Monoclinic Y5LuN6 from first principles

This crystal was built from Y5ScN6 (C2/m) by replacing Sc by Lu.

Our DFT code relaxed the cell in r2SCAN, with our DFT code's soft PAW datasets, plane waves to 500 eV, Gaussian smearing of 0.02 eV. That geometry also served for the hybrid HSE06 (VASP).

Computing times, on virtual CPUs of a shared AMD EPYC server
Method | k-points | One run
r2SCAN (our DFT code) | 5×5×5 | 79 s on 1 CPU
r2SCAN+D3(BJ)+SOC (our DFT code) | 5×5×5 | 80 s on 2 CPUs
TASK (VASP) | 5×5×5 | not given
HISS (our DFT code) | 3×3×3 | 73 s on 1 CPU
HSE06 (VASP) | 3×3×3 | not given
One run is the wall time to compute the 12-atom cell from scratch, at fixed geometry with those k-points, plus any analysis of its bands, orbitals and charges, which differs between methods.

For the thermal conductivity, force constants were fitted to randomly displaced supercells, with k-meshes of their own, for the phonons' Boltzmann equation with three-phonon, four-phonon and isotope scattering. The crystal is perfect, ordered and at its 0 K volume, and conduction and scattering by electrons are left out. With r2SCAN or PBEsol, half of about 90 measured crystals came within a fifth and nine in ten within a factor of 2, not counting the softest and most anharmonic, for which no value is given. Heat that tunnels between modes is added, by Wigner's formula. A random alloy can conduct several times less than an ordered one, and tens of times less if its masses differ widely. A learned potential lacks long-range dipole forces, and is typically 10 to 25% from DFT. A review of the runs doubts the band gap from PBEsol (our DFT code), as a threshold in the analysis may have set a very small gap to zero, or decided whether a gap counts as direct.

The crystal is monoclinic, C2/m (No. 12), with a = 5.965 Å, b = 10.331 Å, c = 5.964 Å, β = 109.5°. Its sites are N 4i (0.747, 0, 0.252), 8j (0.253, 0.1647, 0.252); Lu 2d (0, 1/2, 1/2); Y 2a (0, 0, 0), 4g (0, 0.3340, 0), 4h (0, 0.1667, 1/2).

Property | Method and value
Band gap (eV) | r2SCAN gives 0.52, HSE06 gives 1.08
Formation energy (eV/atom) | r2SCAN gives −1.990
Volume per atom (Å³) | r2SCAN gives 14.44
Mean lattice thermal conductivity at 300 K (W/(m K)) | r2SCAN gives 11.7

In r2SCAN the gap is indirect; the valence edge is mainly N p; the conduction edge is mainly Y d. PBEsol in our DFT code disagrees on the band gap, giving 0.00 eV. The hybrid HISS in our DFT code disagrees on the band gap, giving 1.59 eV.

At 0 K, r2SCAN finds no imaginary vibration at the zone centre.